Crystal record: Co3Ni3In2 (R3m)

Co3Ni3In2 was built from Co3Ni3Sn2 (R3m; itself made from Ni3Fe by substitution) by replacing Sn by In.

VASP relaxed the cell in r2SCAN, with PBE PAW potentials (Co, Ni, In_d), a 450 eV cutoff, Gaussian smearing of 0.1 eV. A copy was also relaxed with PBEsol (VASP) and the machine-learned potential PET-OMat-S.

Computing times, on virtual CPUs of a shared AMD EPYC server
Method | k-points | One run
r2SCAN (VASP) | 10×10×10 | not given
PBEsol (VASP) | 10×10×10 | not given
PET-OMat-S | n/a | under 1 s on 1 CPU
PBEsol+DMFT (w2dynamics) | 10×10×10 | 18 min on 16 CPUs
One run is the wall time to compute the 8-atom cell from scratch, at fixed geometry with those k-points, plus any analysis of its bands, orbitals and charges, which differs between methods. DMFT's k-points and times are for primitive cells, which can have fewer atoms, and one run covers its bands and all the iterations of its loop.

A machine-learned potential finds that this structure, once disturbed, distorts and gains at least 44 meV per atom. r2SCAN tends to overstate a metal's moments. The density of states is a broadened average over interpolated bands, and can be 20% or more from the value at the Fermi level itself. Bulk Co3Ni3In2 was computed with parallel spins. At its relaxed geometry under PBEsol, one antiparallel start ends about 150 meV per magnetic atom higher, and no other order was tried. That test may not hold for r2SCAN, which finds much larger moments.

The crystal is trigonal (R3m). Its primitive cell in extended XYZ format, in Å:
8
Lattice="-4.1902 0 0 2.0951 -3.6288 0 2.0951 1.2096 6.8934" pbc="T T T"
Co 2.095 -1.21 5.95
Co 0 0 5.248
Co -2.095 -1.21 0.875
Ni 0 -2.419 4.336
Ni 0 0 2.603
Ni 0 -2.419 1.675
In 0 0 0.033
In -2.095 -1.21 3.407

Property | r2SCAN | PBEsol | PET-OMat-S
Formation energy (eV/atom) | 0.081 | 0.107 | 0.119
Spin moment per atom (μB) | 0.77 | 0.60 | n/a
Volume per atom (Å³) | 13.10 | 12.60 | 13.18
Density of states at E_F (states/eV per atom) | 0.95 | 1.49 | n/a

It has no band gap in r2SCAN, and the states at the Fermi level are mainly Ni d and Co d. Dynamical mean-field theory (PBEsol+DMFT in w2dynamics; U = 7.3 eV and J = 0.88 eV on Co d; U = 8.5 eV and J = 0.93 eV on Ni d) describes the paramagnet at 600 K. Such results depend on U and J. The paramagnet is a metal whose quasiparticles are damped, so its mass enhancement is rough. It has a mass enhancement of 2.4 and unscreened d moments of up to 1.8 μB.

At 0 K, PET-OMat-S finds almost no stiffness against one strain. In r2SCAN it is unstable against its elements.